Relaxed structures: CaCu3O4

In CaCu3O4, one Ca atom in 4 was replaced by K or Sc. All runs used one cell of 32 atoms, in which the atoms and the lattice relaxed.

CaCu3O4 (Cmmm), spin-polarized, relaxed in PBEsol:
{"group": "Cmmm", "cell": {"a": 5.393, "b": 10.773, "c": 3.272}, "sites": [["Ca", "2a", 0, 0, 0], ["Cu", "2c", 0, 0.5, 0.5], ["Cu", "4j", 0, 0.2513, 0.5], ["O", "8q", 0.2437, 0.1241, 0.5]]}

K substituting for Ca in CaCu3O4 (Cmmm), 1 in 4, spin-polarized, relaxed in PBEsol:
{"group": "Fmmm", "cell": {"a": 6.796, "b": 10.772, "c": 21.578}, "sites": [["Ca", "4b", 0, 0, 0.5], ["Ca", "8c", 0, 0.25, 0.25], ["Cu", "8d", 0.25, 0, 0.25], ["Cu", "8e", 0.25, 0.25, 0], ["Cu", "16j", 0.25, 0.25, 0.1261], ["Cu", "16n", 0.2353, 0, 0.3755], ["K", "4a", 0, 0, 0], ["O", "32p", 0.227, 0.1278, 0.4356], ["O", "32p", 0.2436, 0.1273, 0.3119]]}

Sc substituting for Ca in CaCu3O4 (Cmmm), 1 in 4, spin-polarized, relaxed in PBEsol:
{"group": "Fmmm", "cell": {"a": 6.36, "b": 10.789, "c": 21.454}, "sites": [["Ca", "4b", 0, 0, 0.5], ["Ca", "8c", 0, 0.25, 0.25], ["Cu", "8d", 0.25, 0, 0.25], ["Cu", "8e", 0.25, 0.25, 0], ["Cu", "16j", 0.25, 0.25, 0.1226], ["Cu", "16n", 0.2364, 0, 0.1258], ["O", "32p", 0.2302, 0.1161, 0.0592], ["O", "32p", 0.2475, 0.1282, 0.1877], ["Sc", "4a", 0, 0, 0]]}
